Relaxed structures: HfCoGe

Films of HfCoGe with (001) faces were cut to different thicknesses. Each has the bulk's composition, and bare surfaces. The in-plane lattice was held at the bulk's, and all atoms relaxed.

The (001) surface of HfCoGe (Pnma), 3.6 Å film, relaxed in r2SCAN:
6
Lattice="6.4541 0 0 0 3.8914 0 0 0 15.828" pbc="T T F"
Hf 0.254 0.973 6.829
Ge 4.463 2.919 6.864
Co 2.091 2.919 7.675
Co 4.363 0.973 8.153
Ge 1.991 0.973 8.964
Hf 6.2 2.919 8.999

The (001) surface of HfCoGe (Pnma), 3.6 Å film, relaxed in PBEsol:
6
Lattice="6.4098 0 0 0 3.872 0 0 0 15.828" pbc="T T F"
Hf 0.308 0.968 6.845
Ge 4.405 2.904 6.842
Co 2.079 2.904 7.677
Co 4.331 0.968 8.151
Ge 2.005 0.968 8.986
Hf 6.102 2.904 8.983

The (001) surface of HfCoGe (Pnma), 7.1 Å film, relaxed in r2SCAN:
12
Lattice="6.4541 0 0 0 3.8914 0 0 0 19.3851" pbc="T T F"
Hf 6.317 0.973 6.783
Co 1.657 2.919 7.238
Ge 4.202 2.919 7.27
Ge 2.257 0.973 8.394
Co 4.789 0.973 8.671
Hf 0.141 2.919 9.23
Hf 3.369 2.919 10.155
Co 1.561 0.973 10.714
Ge 5.484 0.973 10.991
Ge 0.974 2.919 12.115
Co 4.884 2.919 12.147
Hf 3.09 0.973 12.602

The (001) surface of HfCoGe (Pnma), 7.1 Å film, relaxed in PBEsol:
12
Lattice="6.4098 0 0 0 3.872 0 0 0 19.3851" pbc="T T F"
Hf 0.106 0.968 6.758
Ge 4.43 2.904 7.095
Co 1.991 2.904 7.436
Co 4.332 0.968 8.437
Ge 1.955 0.968 8.726
Hf 0.006 2.904 9.178
Hf 3.211 2.904 10.207
Ge 5.16 0.968 10.659
Co 1.127 0.968 10.948
Co 5.196 2.904 11.949
Ge 1.225 2.904 12.29
Hf 3.311 0.968 12.628

The (001) surface of HfCoGe (Pnma), 10.7 Å film, relaxed in r2SCAN:
18
Lattice="6.4541 0 0 0 3.8914 0 0 0 22.9422" pbc="T T F"
Hf 6.411 0.973 6.77
Ge 4.428 2.919 7.065
Co 2.015 2.919 7.501
Co 4.243 0.973 8.437
Ge 1.833 0.973 8.74
Hf 6.376 2.919 9.227
Hf 3.209 2.919 10.075
Ge 5.036 0.973 10.73
Co 0.959 0.973 10.994
Co 5.495 2.919 11.948
Ge 1.418 2.919 12.212
Hf 3.245 0.973 12.867
Hf 0.079 0.973 13.715
Ge 4.621 2.919 14.202
Co 2.211 2.919 14.505
Co 4.439 0.973 15.441
Ge 2.027 0.973 15.877
Hf 0.043 2.919 16.172

The (001) surface of HfCoGe (Pnma), 10.7 Å film, relaxed in PBEsol:
18
Lattice="6.4098 0 0 0 3.872 0 0 0 22.9422" pbc="T T F"
Hf 0.007 0.968 6.785
Ge 4.389 2.904 7.083
Co 1.986 2.904 7.501
Co 4.213 0.968 8.434
Ge 1.832 0.968 8.764
Hf 6.327 2.904 9.223
Hf 3.179 2.904 10.108
Ge 5.004 0.968 10.717
Co 0.957 0.968 10.997
Co 5.453 2.904 11.945
Ge 1.406 2.904 12.225
Hf 3.231 0.968 12.834
Hf 0.082 0.968 13.719
Ge 4.577 2.904 14.179
Co 2.196 2.904 14.509
Co 4.424 0.968 15.441
Ge 2.02 0.968 15.859
Hf 6.403 2.904 16.157

The (001) surface of HfCoGe (Pnma), 14.2 Å film, relaxed in r2SCAN:
24
Lattice="6.4541 0 0 0 3.8914 0 0 0 26.4993" pbc="T T F"
Hf 6.448 0.973 6.773
Ge 4.455 2.919 7.073
Co 2.037 2.919 7.489
Co 4.285 0.973 8.431
Ge 1.871 0.973 8.739
Hf 6.415 2.919 9.232
Hf 3.248 2.919 10.072
Ge 5.061 0.973 10.729
Co 0.972 0.973 10.99
Co 5.573 2.919 11.95
Ge 1.501 2.919 12.223
Hf 3.314 0.973 12.892
Hf 0.087 0.973 13.607
Ge 4.728 2.919 14.276
Co 2.346 2.919 14.549
Co 4.2 0.973 15.509
Ge 1.834 0.973 15.771
Hf 0.021 2.919 16.428
Hf 3.188 2.919 17.267
Ge 5.098 0.973 17.761
Co 1.058 0.973 18.068
Co 5.264 2.919 19.01
Ge 1.228 2.919 19.427
Hf 3.22 0.973 19.726

The (001) surface of HfCoGe (Pnma), 14.2 Å film, relaxed in PBEsol:
24
Lattice="6.4098 0 0 0 3.872 0 0 0 26.4993" pbc="T T F"
Hf 0.026 0.968 6.795
Ge 4.413 2.904 7.092
Co 2.009 2.904 7.5
Co 4.257 0.968 8.439
Ge 1.867 0.968 8.764
Hf 6.364 2.904 9.235
Hf 3.217 2.904 10.099
Ge 5.031 0.968 10.726
Co 0.976 0.968 10.999
Co 5.52 2.904 11.953
Ge 1.483 2.904 12.237
Hf 3.296 0.968 12.876
Hf 0.091 0.968 13.623
Ge 4.688 2.904 14.262
Co 2.315 2.904 14.547
Co 4.181 0.968 15.5
Ge 1.826 0.968 15.773
Hf 0.012 2.904 16.4
Hf 3.159 2.904 17.265
Ge 5.072 0.968 17.735
Co 1.052 0.968 18.06
Co 5.214 2.904 19
Ge 1.208 2.904 19.407
Hf 3.231 0.968 19.704
